Relaxed structures: Ga3PAsSb

One point defect at a time was put into Ga3PAsSb: P-on-Ga antisite (next to 1 P and 3 Sb); Ga vacancy (next to 3 As and 1 Sb); As vacancy. The perfect cell has 24 atoms. Its lattice was held, and the atoms relaxed.

A neutral P-on-Ga antisite (next to 1 P and 3 Sb) in Ga3PAsSb (P3m1), 24-atom cell, relaxed in PBE (Quantum ESPRESSO):
{"group": "P3m1", "cell": {"a": 8.237, "c": 10.105}, "sites": [["As", "1c", "2/3", "1/3", 0.5742], ["As", "3d", 0.1663, 0.3326, 0.5728], ["Ga", "1b", "1/3", "2/3", 0.6495], ["Ga", "1c", "2/3", "1/3", 0.3272], ["Ga", "3d", 0.0056, 0.5028, 0.0243], ["Ga", "3d", 0.1677, 0.3353, 0.3255], ["Ga", "3d", 0.3327, 0.1664, 0.6511], ["P", "1a", 0, 0, 0.027], ["P", "1a", 0, 0, 0.2575], ["P", "3d", 0.0002, 0.5001, 0.2579], ["Sb", "1b", "1/3", "2/3", 0.9152], ["Sb", "3d", 0.3391, 0.1696, 0.9182]]}

A neutral Ga vacancy (next to 3 As and 1 Sb) in Ga3PAsSb (P3m1), 24-atom cell, spin-polarized, relaxed in PBE (Quantum ESPRESSO):
{"group": "P3m1", "cell": {"a": 8.237, "c": 10.105}, "sites": [["As", "1c", "2/3", "1/3", 0.5763], ["As", "3d", 0.1807, 0.3614, 0.5857], ["Ga", "1a", 0, 0, 0.0277], ["Ga", "1c", "2/3", "1/3", 0.3275], ["Ga", "3d", 0.0176, 0.5088, 0.0221], ["Ga", "3d", 0.1673, 0.3346, 0.3382], ["Ga", "3d", 0.3205, 0.1602, 0.6415], ["P", "1a", 0, 0, 0.2629], ["P", "3d", 0.0035, 0.5018, 0.2579], ["Sb", "1b", "1/3", "2/3", 0.8756], ["Sb", "3d", 0.3363, 0.1681, 0.9135]]}

A neutral As vacancy in Ga3PAsSb (P3m1), 24-atom cell, relaxed in PBE (Quantum ESPRESSO):
23
Lattice="4.1187 0 7.1337 4.1187 0 -7.1337 0 10.1053 0" pbc="T T T"
As 4.102 5.789 -4.836
Ga 4.048 3.286 -4.694
P 6.163 2.581 -3.564
Ga 4.526 6.746 -2.619
Sb 4.107 9.351 -2.378
Ga 6.084 3.287 -1.168
Ga 1.898 3.647 -1.103
As 6.234 5.789 -1.143
Ga 0.038 0.247 -0.027
Ga 4.019 0.273 0.043
P 8.148 2.633 0.045
P 4.007 2.669 0.003
Ga 2.065 6.262 0.814
Ga 6.079 6.636 1.241
Sb 2.023 9.101 1.159
Sb 6.157 9.367 1.196
Ga 4.112 3.364 2.375
As 4.034 5.842 2.421
Ga 2.115 0.178 3.529
Ga 6.084 0.273 3.623
P 6.114 2.669 3.652
Sb 4.119 9.1 4.795
Ga 4.441 6.259 4.929
